Relaxed structures: ThCr2Si2

In ThCr2Si2, one Th atom in 5 was replaced by Zr, Hf or Ta. All runs used one cell of 25 atoms, in which the atoms and the lattice relaxed.

ThCr2Si2 (I4/mmm), spin-polarized, relaxed in PBEsol:
{"group": "I4/mmm", "cell": {"a": 4.025, "c": 10.362}, "sites": [["Cr", "4d", 0, 0.5, 0.25], ["Si", "4e", 0, 0, 0.3807], ["Th", "2a", 0, 0, 0]]}

Zr substituting for Th in ThCr2Si2 (I4/mmm), 1 in 5, spin-polarized, relaxed in PBEsol:
{"group": "I4/m", "cell": {"a": 8.835, "c": 10.433}, "sites": [["Cr", "4d", 0, 0.5, 0.25], ["Cr", "16i", 0.0998, 0.8007, 0.2512], ["Si", "4e", 0, 0, 0.3827], ["Si", "16i", 0.0985, 0.2944, 0.1175], ["Th", "8h", 0.0979, 0.3013, 0.5], ["Zr", "2a", 0, 0, 0]]}

Hf substituting for Th in ThCr2Si2 (I4/mmm), 1 in 5, spin-polarized, relaxed in PBEsol:
{"group": "I4/m", "cell": {"a": 8.828, "c": 10.418}, "sites": [["Cr", "4d", 0, 0.5, 0.25], ["Cr", "16i", 0.0992, 0.8012, 0.2505], ["Hf", "2a", 0, 0, 0], ["Si", "4e", 0, 0, 0.3829], ["Si", "16i", 0.099, 0.2946, 0.1174], ["Th", "8h", 0.0978, 0.3015, 0.5]]}

Ta substituting for Th in ThCr2Si2 (I4/mmm), 1 in 5, spin-polarized, relaxed in PBEsol:
{"group": "I4/m", "cell": {"a": 8.755, "c": 10.453}, "sites": [["Cr", "4d", 0, 0.5, 0.25], ["Cr", "16i", 0.1, 0.8007, 0.2518], ["Si", "4e", 0, 0, 0.3834], ["Si", "16i", 0.0974, 0.2913, 0.1164], ["Ta", "2a", 0, 0, 0], ["Th", "8h", 0.0966, 0.3017, 0.5]]}
